MnVFeSi (F-43m)

MnVFeSi was built from Mn3Si (Fm-3m) by replacing 33.3% of the Mn by V in an ordered pattern, then making a 1 + 1 superlattice of Mn and Fe (001) planes.

The geometry is from PBEsol (VASP, 500 eV cutoff) under symmetry constraints. Single-point runs followed with rMS-RPBEl (VASP). Values from the machine-learned potential SevenNet-0 follow a separate relaxation.

Computing times, on virtual CPUs of a shared Intel Xeon server
Method | k-points | One run
PBEsol (VASP) | 12×12×12 | not given
r2SCAN (Quantum ESPRESSO) | 12×12×12 | 14 min on 16 CPUs
rMS-RPBEl (VASP) | 12×12×12 | not given
HSE06 (VASP) | 12×12×12 | not given
HSE03 (VASP) | 12×12×12 | not given
RPA@PBEsol (VASP) | n/a | not given
SevenNet-0 | n/a | under 1 s on 1 CPU
PBEsol+DMFT (w2dynamics) | 10×10×10 | not given
One run is the wall time to compute the 4-atom cell from scratch, at fixed geometry with those k-points, plus any analysis of its bands, orbitals and charges, which differs between methods. HSE06 (VASP) takes its exact exchange from every second k-point along each axis. HSE03 (VASP) takes its exact exchange from every second k-point along each axis. The RPA's time for a cell covers about twenty starts of its program, on the primitive cell and several k-meshes, which count as one run. DMFT's k-points and times are for primitive cells, which can have fewer atoms, and one run covers its bands and all the iterations of its loop.

The formation energy's elemental references include antiferromagnetic fcc Mn. rMS-RPBEl is a regularised meta-GGA “made simple”, meant for molecules on metals. The density of states is a broadened average over interpolated bands, and can be 20% or more from the value at the Fermi level itself. Bulk MnVFeSi (1 + 1 superlattice) was computed with parallel spins. At its relaxed geometry under PBEsol, one antiparallel start ends about 20 meV per magnetic atom lower, so the moment, gap and stability given are not the ground state's.

Property | Method and value
Formation energy (eV/atom) | PBEsol gives −0.321, SevenNet-0 gives −0.342
Spin moment per atom (μB) | PBEsol gives 0.80, rMS-RPBEl gives 1.10
Volume per atom (Å³) | PBEsol gives 11.47, SevenNet-0 gives 11.51
Bulk modulus (GPa) | SevenNet-0 gives 163
Density of states within 0.4 eV of E_F (states/eV per atom) | PBEsol gives 0.99, rMS-RPBEl gives 0.72

It has no band gap in PBEsol, and the states at the Fermi level are mainly Mn d and V d. Dynamical mean-field theory (PBEsol+DMFT in w2dynamics; U = 6.6 eV and J = 0.82 eV on Fe d; U = 6 eV and J = 0.76 eV on Mn d; U = 4.9 eV and J = 0.64 eV on V d) describes the paramagnet at 600 K. Such results depend on U and J. The paramagnet is a metal whose carriers scatter off the localised d electrons of Fe, so no mass enhancement is given. It has unscreened d moments of up to 2.0 μB.

At 0 K, SevenNet-0 finds it unstable, with imaginary vibration in a supercell of 32 atoms (down to 63i cm⁻¹). The RPA's numerical error is about 5 meV per atom in a crystal with a clear gap and 15 in one without (40 in a magnetic metal), or at times three times that, so it doesn't resolve smaller differences. Its formation energies count from magnetic elements whose own energies can be 0.1 to 0.2 eV per atom off. In RPA@PBEsol (VASP), at the PBEsol geometry and so with some strain energy, this crystal's formation energy from the elements is −0.233 eV/atom.

The crystal is cubic (F-43m). Its primitive cell in JSON:
{"lattice_angstrom": [[4.0187, 0.0, 0.0], [0.0, 4.0187, 0.0], [2.0093, -2.0093, 2.8416]], "species": ["Si", "Fe", "Mn", "V"], "fractional": [[0.5, 0.5, 0.0], [0.0, 0.0, 0.0], [0.75, 0.75, 0.5], [0.25, 0.25, 0.5]]}